Relaxed structures: CuSiF6

In CuSiF6, every Si atom was replaced by Ti or Sn. Each began in the structure of CuSiF6, and the atoms and the lattice relaxed within its symmetry.

CuSiF6 (P-31c), spin-polarized, unstable to distortion according to a learned potential, relaxed in r2SCAN+rVV10:
{"group": "P-31c", "cell": {"a": 4.655, "c": 8.721}, "sites": [["Cu", "2c", "1/3", "2/3", 0.25], ["F", "12i", 0.0074, 0.3008, 0.1121], ["Si", "2b", 0, 0, 0]]}

CuTiF6 (P-31c), spin-polarized, unstable to distortion according to a learned potential, relaxed in PBEsol:
{"group": "P-31c", "cell": {"a": 4.943, "c": 9.147}, "sites": [["Cu", "2c", "1/3", "2/3", 0.25], ["F", "12i", 0.0313, 0.3235, 0.119], ["Ti", "2b", 0, 0, 0]]}

CuSnF6 (P-31c), spin-polarized, unstable to distortion according to a learned potential, relaxed in PBEsol:
{"group": "P-31c", "cell": {"a": 5.032, "c": 9.417}, "sites": [["Cu", "2c", "1/3", "2/3", 0.25], ["F", "12i", 0.0276, 0.3347, 0.1228], ["Sn", "2b", 0, 0, 0]]}

CuSnF6 (P-31c), spin-polarized, unstable to distortion according to a learned potential, relaxed in r2SCAN+rVV10:
{"group": "P-31c", "cell": {"a": 4.926, "c": 9.4}, "sites": [["Cu", "2c", "1/3", "2/3", 0.25], ["F", "12i", 0.0162, 0.3332, 0.123], ["Sn", "2b", 0, 0, 0]]}
